Relaxed structures: NaSbSeTe

In NaSbSeTe, every Sb atom was replaced by P, As or Bi. Each began in the structure of NaSbSeTe, and the atoms and the lattice relaxed within its symmetry.

NaAsSeTe (R3m), held on the lattice of NaSbSeTe, relaxed in PBEsol (VASP):
{"group": "R3m", "cell": {"a": 4.22, "c": 21.8}, "sites": [["As", "3a", 0, 0, 0.7434], ["Na", "3a", 0, 0, 0.2619], ["Se", "3a", 0, 0, 0.0119], ["Te", "3a", 0, 0, 0.4827]]}
